Relaxed structures: TaNbW6

Films of TaNbW6 with (010) faces were cut to different thicknesses. Each has the bulk's composition, and bare surfaces. Indices refer to the conventional cell of the ordered crystal (Imm2). The in-plane lattice was held at the bulk's, and all atoms relaxed.

TaNbW6 (Imm2), relaxed in r2SCAN:
{"group": "Imm2", "cell": {"a": 3.194, "b": 4.518, "c": 18.094}, "sites": [["Nb", "2b", 0, 0.5, 0.6254], ["Ta", "2b", 0, 0.5, 0.8746], ["W", "2a", 0, 0, 0.2498], ["W", "2a", 0, 0, 0.5016], ["W", "2a", 0, 0, 0.7503], ["W", "2a", 0, 0, 0.9982], ["W", "2b", 0, 0.5, 0.1246], ["W", "2b", 0, 0.5, 0.3754]]}

TaNbW6 (Imm2), relaxed in PBEsol:
{"group": "Imm2", "cell": {"a": 3.177, "b": 4.495, "c": 18.003}, "sites": [["Nb", "2b", 0, 0.5, 0.6254], ["Ta", "2b", 0, 0.5, 0.8747], ["W", "2a", 0, 0, 0.2497], ["W", "2a", 0, 0, 0.5015], ["W", "2a", 0, 0, 0.7503], ["W", "2a", 0, 0, 0.9985], ["W", "2b", 0, 0.5, 0.1247], ["W", "2b", 0, 0.5, 0.3753]]}

The (010) surface of TaNbW6 (Imm2), 4.5 Å film, relaxed in r2SCAN:
16
Lattice="18.0937 0 0 0 3.1941 0 0 0 15.2476" pbc="T T F"
Nb 6.828 0 6.32
Ta 2.215 0 6.352
W 4.506 1.597 6.427
W 9.167 1.597 6.604
W 17.996 1.597 6.614
W 11.335 0 6.687
W 15.811 0 6.749
W 13.564 1.597 6.802
W 4.517 0 8.446
W 6.764 1.597 8.499
W 0.12 0 8.643
W 8.949 0 8.633
W 2.288 1.597 8.56
W 13.553 0 8.821
Ta 11.262 1.597 8.896
Nb 15.875 1.597 8.928

The (010) surface of TaNbW6 (Imm2), 4.5 Å film, relaxed in PBEsol:
16
Lattice="18.0027 0 0 0 3.1767 0 0 0 15.2476" pbc="T T F"
Ta 2.21 0 6.367
Nb 6.789 0 6.351
W 4.488 1.588 6.446
W 9.111 1.588 6.612
W 17.912 1.588 6.609
W 11.273 0 6.695
W 15.735 0 6.746
W 13.495 1.588 6.788
W 4.493 0 8.46
W 6.734 1.588 8.502
W 0.11 0 8.635
W 8.911 0 8.638
W 2.271 1.588 8.552
W 13.489 0 8.802
Ta 11.212 1.588 8.881
Nb 15.79 1.588 8.897

The (010) surface of TaNbW6 (Imm2), 6.7 Å film, relaxed in r2SCAN:
24
Lattice="18.0937 0 0 0 3.1941 0 0 0 17.4952" pbc="T T F"
Ta 2.262 0 6.496
Nb 6.783 0 6.474
W 11.31 0 6.51
W 15.828 0 6.515
W 4.529 1.597 6.597
W 9.128 1.597 6.592
W 13.563 1.597 6.574
W 18.019 1.597 6.582
W 0.013 0 8.748
W 4.524 0 8.748
W 9.032 0 8.748
W 13.572 0 8.748
W 2.242 1.597 8.748
W 6.806 1.597 8.748
Ta 11.331 1.597 8.748
Nb 15.806 1.597 8.748
W 4.529 1.597 10.899
W 9.128 1.597 10.903
W 13.563 1.597 10.921
W 18.019 1.597 10.913
Ta 2.262 0 11
Nb 6.783 0 11.021
W 11.31 0 10.985
W 15.828 0 10.981

The (010) surface of TaNbW6 (Imm2), 6.7 Å film, relaxed in PBEsol:
24
Lattice="18.0027 0 0 0 3.1767 0 0 0 17.4952" pbc="T T F"
Ta 2.25 0 6.502
Nb 6.749 0 6.487
W 11.253 0 6.524
W 15.749 0 6.53
W 4.509 1.588 6.614
W 9.07 1.588 6.605
W 13.496 1.588 6.587
W 17.936 1.588 6.596
W 0.014 0 8.748
W 4.502 0 8.748
W 8.983 0 8.748
W 13.505 0 8.748
W 2.233 1.588 8.748
W 6.77 1.588 8.748
Ta 11.272 1.588 8.748
Nb 15.73 1.588 8.748
W 4.509 1.588 10.882
W 9.07 1.588 10.89
W 13.496 1.588 10.908
W 17.936 1.588 10.899
Ta 2.25 0 10.994
Nb 6.749 0 11.009
W 11.253 0 10.971
W 15.749 0 10.965

The (010) surface of TaNbW6 (Imm2), 9.0 Å film, relaxed in r2SCAN:
32
Lattice="18.0937 0 0 0 3.1941 0 0 0 19.7427" pbc="T T F"
Nb 6.814 0 6.43
Ta 2.231 0 6.452
W 11.34 0 6.567
W 15.802 0 6.573
W 4.524 1.597 6.565
W 9.144 1.597 6.602
W 13.566 1.597 6.629
W 18.001 1.597 6.59
W 0.015 0 8.731
W 4.521 0 8.668
W 9.031 0 8.731
W 2.24 1.597 8.685
W 6.805 1.597 8.675
W 13.575 0 8.798
Ta 11.329 1.597 8.796
Nb 15.813 1.597 8.801
Ta 2.282 0 10.947
Nb 6.766 0 10.941
W 4.528 1.597 10.944
W 9.061 1.597 11.012
W 18.078 1.597 11.012
W 11.287 0 11.058
W 15.852 0 11.068
W 13.568 1.597 11.075
W 0.097 0 13.14
W 4.52 0 13.114
W 8.955 0 13.153
W 13.571 0 13.178
W 2.293 1.597 13.176
W 6.755 1.597 13.17
Ta 11.278 1.597 13.291
Nb 15.861 1.597 13.313

The (010) surface of TaNbW6 (Imm2), 9.0 Å film, relaxed in PBEsol:
32
Lattice="18.0027 0 0 0 3.1767 0 0 0 19.7427" pbc="T T F"
Ta 2.221 0 6.471
Nb 6.779 0 6.457
W 11.28 0 6.587
W 15.723 0 6.593
W 4.503 1.588 6.584
W 9.088 1.588 6.617
W 13.5 1.588 6.642
W 17.918 1.588 6.606
W 0.013 0 8.74
W 4.499 0 8.68
W 8.986 0 8.74
W 2.23 1.588 8.692
W 6.77 1.588 8.685
W 13.507 0 8.804
Ta 11.27 1.588 8.8
Nb 15.734 1.588 8.806
Ta 2.269 0 10.943
Nb 6.733 0 10.937
W 4.506 1.588 10.939
W 9.014 1.588 11.003
W 17.988 1.588 11.003
W 11.232 0 11.051
W 15.771 0 11.057
W 13.5 1.588 11.063
W 0.086 0 13.126
W 4.499 0 13.101
W 8.916 0 13.136
W 6.722 1.588 13.15
W 13.504 0 13.159
W 2.279 1.588 13.156
Ta 11.223 1.588 13.272
Nb 15.78 1.588 13.286

The (010) surface of TaNbW6 (Imm2), 11.2 Å film, relaxed in r2SCAN:
40
Lattice="18.0937 0 0 0 3.1941 0 0 0 21.9903" pbc="T T F"
Nb 6.789 0 6.441
Ta 2.255 0 6.463
W 11.315 0 6.521
W 15.827 0 6.529
W 4.527 1.597 6.587
W 9.119 1.597 6.587
W 13.563 1.597 6.573
W 18.029 1.597 6.569
W 0.032 0 8.731
W 4.521 0 8.725
W 9.016 0 8.731
W 13.572 0 8.74
W 2.25 1.597 8.72
W 6.796 1.597 8.713
Ta 11.32 1.597 8.748
Nb 15.82 1.597 8.748
Ta 2.272 0 10.995
Nb 6.775 0 10.995
W 11.298 0 10.995
W 15.839 0 10.995
W 4.529 1.597 10.995
W 9.077 1.597 10.995
W 13.565 1.597 10.995
W 18.064 1.597 10.995
Ta 11.32 1.597 13.243
Nb 15.82 1.597 13.243
W 0.032 0 13.259
W 4.521 0 13.265
W 9.016 0 13.259
W 13.572 0 13.25
W 2.25 1.597 13.271
W 6.796 1.597 13.277
W 4.527 1.597 15.403
W 9.119 1.597 15.404
W 13.563 1.597 15.418
W 18.029 1.597 15.421
Ta 2.255 0 15.527
Nb 6.789 0 15.55
W 11.315 0 15.469
W 15.827 0 15.461

The (010) surface of TaNbW6 (Imm2), 11.2 Å film, relaxed in PBEsol:
40
Lattice="18.0027 0 0 0 3.1767 0 0 0 21.9903" pbc="T T F"
Ta 2.247 0 6.485
Nb 6.753 0 6.469
W 11.256 0 6.546
W 15.746 0 6.554
W 4.507 1.588 6.614
W 9.062 1.588 6.612
W 13.498 1.588 6.596
W 17.943 1.588 6.598
W 0.029 0 8.744
W 4.5 0 8.739
W 8.971 0 8.744
W 2.24 1.588 8.731
W 6.761 1.588 8.728
W 13.506 0 8.752
Ta 11.262 1.588 8.759
Nb 15.741 1.588 8.76
Ta 2.261 0 10.995
Nb 6.742 0 10.995
W 11.242 0 10.995
W 15.76 0 10.995
W 4.507 1.588 10.995
W 9.027 1.588 10.995
W 13.498 1.588 10.995
W 17.976 1.588 10.995
W 0.029 0 13.246
W 8.971 0 13.246
W 13.506 0 13.239
Ta 11.262 1.588 13.232
Nb 15.741 1.588 13.23
W 4.5 0 13.251
W 2.24 1.588 13.259
W 6.761 1.588 13.262
W 11.256 0 15.444
W 15.746 0 15.436
W 4.507 1.588 15.376
W 9.062 1.588 15.378
W 13.498 1.588 15.395
W 17.943 1.588 15.392
Ta 2.247 0 15.506
Nb 6.753 0 15.521
